Relaxed structures: MgSiAs2

In MgSiAs2, one Mg atom in 16 was replaced by Sc, Rh or Re. All runs used one cell of 64 atoms, in which the atoms and the lattice relaxed.

Sc substituting for Mg in MgSiAs2 (I-42d), 1 in 16, spin-polarized, relaxed in r2SCAN:
{"group": "I-4", "cell": {"a": 11.871, "c": 21.284}, "sites": [["As", "8g", 0.1063, 0.875, 0.5625], ["As", "8g", 0.1065, 0.3749, 0.062], ["As", "8g", 0.1068, 0.3751, 0.5627], ["As", "8g", 0.107, 0.8752, 0.0625], ["As", "8g", 0.1238, 0.6421, 0.187], ["As", "8g", 0.1244, 0.1442, 0.1873], ["As", "8g", 0.1254, 0.1426, 0.6876], ["As", "8g", 0.1269, 0.6463, 0.6874], ["Mg", "2c", 0, 0.5, 0.25], ["Mg", "4e", 0, 0, 0.2497], ["Mg", "8g", 0.0001, 0.7498, 0.3755], ["Mg", "8g", 0.0006, 0.7504, 0.8748], ["Mg", "8g", 0.25, 0.25, 0.9998], ["Sc", "2d", 0, 0.5, 0.75], ["Si", "2a", 0, 0, 0], ["Si", "2b", 0, 0, 0.5], ["Si", "4f", 0, 0.5, 0.5003], ["Si", "8g", 0.0001, 0.7498, 0.1246], ["Si", "8g", 0.001, 0.2493, 0.6249], ["Si", "8g", 0.2476, 0.7476, 0.2503]]}

Sc substituting for Mg in MgSiAs2 (I-42d), 1 in 16, spin-polarized, relaxed in PBEsol:
{"group": "I-4", "cell": {"a": 11.9, "c": 21.069}, "sites": [["As", "8g", 0.1062, 0.8747, 0.5625], ["As", "8g", 0.1063, 0.3748, 0.062], ["As", "8g", 0.1069, 0.3753, 0.5628], ["As", "8g", 0.1073, 0.8756, 0.0627], ["As", "8g", 0.124, 0.6422, 0.1869], ["As", "8g", 0.1243, 0.1443, 0.1872], ["As", "8g", 0.1254, 0.1424, 0.6876], ["As", "8g", 0.1256, 0.6462, 0.6881], ["Mg", "2c", 0, 0.5, 0.25], ["Mg", "4e", 0, 0, 0.2496], ["Mg", "8g", 0, 0.7497, 0.3756], ["Mg", "8g", 0.0005, 0.7498, 0.8742], ["Mg", "8g", 0.2498, 0.2499, 0.9999], ["Sc", "2d", 0, 0.5, 0.75], ["Si", "2a", 0, 0, 0], ["Si", "2b", 0, 0, 0.5], ["Si", "4f", 0, 0.5, 0.5003], ["Si", "8g", 0.0003, 0.7499, 0.1245], ["Si", "8g", 0.0013, 0.2494, 0.6249], ["Si", "8g", 0.2475, 0.7477, 0.2505]]}

Rh substituting for Mg in MgSiAs2 (I-42d), 1 in 16, spin-polarized, relaxed in r2SCAN:
{"group": "I-4", "cell": {"a": 11.818, "c": 21.277}, "sites": [["As", "8g", 0.1054, 0.3746, 0.0621], ["As", "8g", 0.1057, 0.8722, 0.563], ["As", "8g", 0.1072, 0.3751, 0.563], ["As", "8g", 0.1103, 0.8772, 0.0634], ["As", "8g", 0.1184, 0.6376, 0.6957], ["As", "8g", 0.1231, 0.1439, 0.1868], ["As", "8g", 0.1263, 0.142, 0.6873], ["As", "8g", 0.1268, 0.643, 0.1868], ["Mg", "2c", 0, 0.5, 0.25], ["Mg", "4e", 0, 0, 0.25], ["Mg", "8g", 0, 0.2497, 0.3766], ["Mg", "8g", 0.001, 0.7454, 0.8711], ["Mg", "8g", 0.2497, 0.2498, 0.0005], ["Rh", "2d", 0, 0.5, 0.75], ["Si", "2a", 0, 0, 0], ["Si", "2b", 0, 0, 0.5], ["Si", "4f", 0, 0.5, 0.5009], ["Si", "8g", 0.0013, 0.2524, 0.6275], ["Si", "8g", 0.0021, 0.7504, 0.1243], ["Si", "8g", 0.2486, 0.2501, 0.2487]]}

Rh substituting for Mg in MgSiAs2 (I-42d), 1 in 16, spin-polarized, relaxed in PBEsol:
{"group": "I-4", "cell": {"a": 11.836, "c": 21.11}, "sites": [["As", "8g", 0.1051, 0.3742, 0.0621], ["As", "8g", 0.1053, 0.8718, 0.5629], ["As", "8g", 0.1073, 0.375, 0.5628], ["As", "8g", 0.1109, 0.8781, 0.0637], ["As", "8g", 0.1168, 0.6367, 0.6965], ["As", "8g", 0.1229, 0.1438, 0.1869], ["As", "8g", 0.1265, 0.1421, 0.6874], ["As", "8g", 0.1273, 0.643, 0.1865], ["Mg", "2c", 0, 0.5, 0.25], ["Mg", "4e", 0, 0, 0.2501], ["Mg", "8g", 0.0002, 0.7505, 0.3772], ["Mg", "8g", 0.0013, 0.7442, 0.8704], ["Mg", "8g", 0.2495, 0.2497, 0.0004], ["Rh", "2d", 0, 0.5, 0.75], ["Si", "2a", 0, 0, 0], ["Si", "2b", 0, 0, 0.5], ["Si", "4f", 0, 0.5, 0.5009], ["Si", "8g", 0.0015, 0.2528, 0.6276], ["Si", "8g", 0.0026, 0.7507, 0.1242], ["Si", "8g", 0.2487, 0.2497, 0.2488]]}

Re substituting for Mg in MgSiAs2 (I-42d), 1 in 16, spin-polarized, relaxed in r2SCAN:
{"group": "I-4", "cell": {"a": 11.761, "c": 21.564}, "sites": [["As", "8g", 0.1062, 0.3744, 0.0634], ["As", "8g", 0.1065, 0.8737, 0.5627], ["As", "8g", 0.108, 0.3749, 0.5606], ["As", "8g", 0.1095, 0.877, 0.0635], ["As", "8g", 0.1157, 0.6337, 0.6923], ["As", "8g", 0.1236, 0.1427, 0.1878], ["As", "8g", 0.125, 0.1437, 0.6867], ["As", "8g", 0.1277, 0.6447, 0.1876], ["Mg", "2c", 0, 0.5, 0.25], ["Mg", "4e", 0, 0, 0.2511], ["Mg", "8g", 0.0004, 0.2497, 0.3753], ["Mg", "8g", 0.0033, 0.7468, 0.8733], ["Mg", "8g", 0.2486, 0.2508, 0.9997], ["Re", "2d", 0, 0.5, 0.75], ["Si", "2a", 0, 0, 0], ["Si", "2b", 0, 0, 0.5], ["Si", "4f", 0, 0.5, 0.001], ["Si", "8g", 0.0017, 0.7508, 0.1252], ["Si", "8g", 0.0019, 0.2521, 0.6245], ["Si", "8g", 0.2481, 0.2519, 0.7487]]}

Re substituting for Mg in MgSiAs2 (I-42d), 1 in 16, spin-polarized, relaxed in PBEsol:
{"group": "I-4", "cell": {"a": 11.768, "c": 21.455}, "sites": [["As", "8g", 0.1061, 0.3741, 0.0637], ["As", "8g", 0.1064, 0.8738, 0.5627], ["As", "8g", 0.1083, 0.3749, 0.5599], ["As", "8g", 0.11, 0.8778, 0.0639], ["As", "8g", 0.114, 0.6329, 0.6926], ["As", "8g", 0.1231, 0.1425, 0.1881], ["As", "8g", 0.1248, 0.1443, 0.6865], ["As", "8g", 0.1282, 0.645, 0.1877], ["Mg", "2c", 0, 0.5, 0.25], ["Mg", "4e", 0, 0, 0.2517], ["Mg", "8g", 0.0002, 0.2496, 0.3753], ["Mg", "8g", 0.0042, 0.7459, 0.8728], ["Mg", "8g", 0.2481, 0.251, 0.9994], ["Re", "2d", 0, 0.5, 0.75], ["Si", "2a", 0, 0, 0], ["Si", "2b", 0, 0, 0.5], ["Si", "4f", 0, 0.5, 0.0014], ["Si", "8g", 0.0021, 0.7512, 0.1253], ["Si", "8g", 0.0021, 0.2527, 0.6241], ["Si", "8g", 0.2475, 0.7477, 0.7513]]}
